Relaxed structures: YAgSi

In YAgSi, every Ag atom was replaced by Cu, Cd or Au. Each began in the structure of YAgSi, and the atoms and the lattice relaxed within its symmetry.

YAgSi (P-62m), relaxed in PBEsol (our DFT code):
{"group": "P-62m", "cell": {"a": 6.945, "c": 4.156}, "sites": [["Ag", "3g", 0, 0.2488, 0.5], ["Si", "1a", 0, 0, 0], ["Si", "2d", "1/3", "2/3", 0.5], ["Y", "3f", 0, 0.5811, 0]]}

YAgSi (P-62m), relaxed in LDA (VASP):
{"group": "P-62m", "cell": {"a": 6.881, "c": 4.125}, "sites": [["Ag", "3g", 0, 0.2486, 0.5], ["Si", "1a", 0, 0, 0], ["Si", "2d", "1/3", "2/3", 0.5], ["Y", "3f", 0, 0.5808, 0]]}

YAgSi (P-62m), relaxed in OFR2 (VASP):
{"group": "P-62m", "cell": {"a": 6.982, "c": 4.161}, "sites": [["Ag", "3g", 0, 0.2497, 0.5], ["Si", "1a", 0, 0, 0], ["Si", "2d", "1/3", "2/3", 0.5], ["Y", "3f", 0, 0.5826, 0]]}

YAgSi (P-62m), relaxed in HSE06 (our DFT code):
{"group": "P-62m", "cell": {"a": 7.052, "c": 4.19}, "sites": [["Ag", "3g", 0, 0.2495, 0.5], ["Si", "1a", 0, 0, 0], ["Si", "2d", "1/3", "2/3", 0.5], ["Y", "3f", 0, 0.5823, 0]]}

YCuSi (P-62m), relaxed in r2SCAN (our DFT code):
{"group": "P-62m", "cell": {"a": 6.744, "c": 4.105}, "sites": [["Cu", "3g", 0, 0.2383, 0.5], ["Si", "1a", 0, 0, 0], ["Si", "2d", "1/3", "2/3", 0.5], ["Y", "3f", 0, 0.5759, 0]]}

YCuSi (P-62m), relaxed in HSE06 (our DFT code):
{"group": "P-62m", "cell": {"a": 6.782, "c": 4.109}, "sites": [["Cu", "3g", 0, 0.2399, 0.5], ["Si", "1a", 0, 0, 0], ["Si", "2d", "1/3", "2/3", 0.5], ["Y", "3f", 0, 0.5758, 0]]}

YCdSi (P-62m), relaxed in PBEsol (our DFT code):
{"group": "P-62m", "cell": {"a": 7.195, "c": 4.156}, "sites": [["Cd", "3g", 0, 0.2535, 0.5], ["Si", "1a", 0, 0, 0], ["Si", "2d", "1/3", "2/3", 0.5], ["Y", "3f", 0, 0.5974, 0]]}

YCdSi (P-62m), relaxed in r2SCAN (our DFT code):
{"group": "P-62m", "cell": {"a": 7.285, "c": 4.2}, "sites": [["Cd", "3g", 0, 0.2528, 0.5], ["Si", "1a", 0, 0, 0], ["Si", "2d", "1/3", "2/3", 0.5], ["Y", "3f", 0, 0.5986, 0]]}

YCdSi (P-62m), relaxed in HSE06 (our DFT code):
{"group": "P-62m", "cell": {"a": 7.288, "c": 4.202}, "sites": [["Cd", "3g", 0, 0.2523, 0.5], ["Si", "1a", 0, 0, 0], ["Si", "2d", "1/3", "2/3", 0.5], ["Y", "3f", 0, 0.5979, 0]]}

YAuSi (P-62m), relaxed in LDA (VASP):
{"group": "P-62m", "cell": {"a": 6.861, "c": 4.106}, "sites": [["Au", "3g", 0, 0.2585, 0.5], ["Si", "1a", 0, 0, 0], ["Si", "2d", "1/3", "2/3", 0.5], ["Y", "3f", 0, 0.5851, 0]]}

YAuSi (P-62m), relaxed in OFR2 (VASP):
{"group": "P-62m", "cell": {"a": 6.947, "c": 4.133}, "sites": [["Au", "3g", 0, 0.2617, 0.5], ["Si", "1a", 0, 0, 0], ["Si", "2d", "1/3", "2/3", 0.5], ["Y", "3f", 0, 0.5871, 0]]}

YAuSi (P-62m), relaxed in HSE06 (our DFT code):
{"group": "P-62m", "cell": {"a": 6.99, "c": 4.16}, "sites": [["Au", "3g", 0, 0.2611, 0.5], ["Si", "1a", 0, 0, 0], ["Si", "2d", "1/3", "2/3", 0.5], ["Y", "3f", 0, 0.5862, 0]]}

YCdSi (P-62m), held on the lattice of YAgSi, relaxed in PBEsol (our DFT code):
{"group": "P-62m", "cell": {"a": 6.945, "c": 4.156}, "sites": [["Cd", "3g", 0, 0.2514, 0.5], ["Si", "1a", 0, 0, 0], ["Si", "2d", "1/3", "2/3", 0.5], ["Y", "3f", 0, 0.5927, 0]]}

YCdSi (P-62m), held on the lattice of YAgSi, relaxed in r2SCAN (our DFT code):
{"group": "P-62m", "cell": {"a": 7.041, "c": 4.191}, "sites": [["Cd", "3g", 0, 0.2514, 0.5], ["Si", "1a", 0, 0, 0], ["Si", "2d", "1/3", "2/3", 0.5], ["Y", "3f", 0, 0.5944, 0]]}

YCdSi (P-62m), held on the lattice of YAgSi, relaxed in HSE06 (our DFT code):
{"group": "P-62m", "cell": {"a": 7.052, "c": 4.19}, "sites": [["Cd", "3g", 0, 0.2512, 0.5], ["Si", "1a", 0, 0, 0], ["Si", "2d", "1/3", "2/3", 0.5], ["Y", "3f", 0, 0.5941, 0]]}
